Computed properties of Cu3NS4 (I-42m)

Cu3NS4 was derived from Cu3BS4 (I-42m) by replacing B by N.

The geometry is from r2SCAN (our DFT code, 500 eV cutoff) under symmetry constraints. Values from PBEsol (our DFT code), the machine-learned potential PET-OMat-S and r2SCAN+D3(BJ) (our DFT code) follow a separate relaxation.

Computing times, on virtual CPUs of a shared AMD EPYC server
Method | k-points | One run
r2SCAN (our DFT code) | 10×10×10 | 1.8 min on 1 CPU
r2SCAN (VASP) | 10×10×10 | not given
PBEsol (our DFT code) | 10×10×10 | 50 s on 1 CPU
r2SCAN+D3(BJ) (our DFT code) | 10×10×10 | 86 s on 1 CPU
HSE06 (our DFT code) | 8×8×8 | 2.3 min on 8 CPUs
PET-OMat-S | n/a | under 1 s on 1 CPU
One run is the wall time to compute the 8-atom cell from scratch, at fixed geometry with those k-points, plus any analysis of its bands, orbitals and charges, which differs between methods.

A machine-learned potential finds that this structure, once disturbed, distorts and gains at least 30 meV per atom. The formation energy's elemental references include the S8 molecule. The density of states is a broadened average over interpolated bands, and can be 20% or more from the value at the Fermi level itself.

Property | r2SCAN | PBEsol | PET-OMat-S | r2SCAN+D3(BJ)
Formation energy (eV/atom) | 0.164 | 0.142 | 0.201 | 0.121
Volume per atom (Å³) | 15.60 | 15.22 | 15.89 | 15.32
Density of states at E_F (states/eV per atom) | 0.29 | 0.33 | n/a | 0.27

It has no band gap in r2SCAN, and the states at the Fermi level are mainly S p and Cu d.

At 0 K, PET-OMat-S finds it unstable against strain. In r2SCAN it is unstable against its elements.

The crystal is tetragonal (I-42m). Its primitive cell in extended XYZ format, in Å:
8
Lattice="-2.533 2.533 4.8632 2.533 -2.533 4.8632 2.533 2.533 -4.8632" pbc="T T T"
N 0 0 4.863
S 1.105 -1.105 3.741
S 1.428 1.428 1.122
S -1.105 1.105 3.741
S 1.105 1.105 5.986
Cu 0 0 0
Cu 2.533 0 2.432
Cu 0 2.533 2.432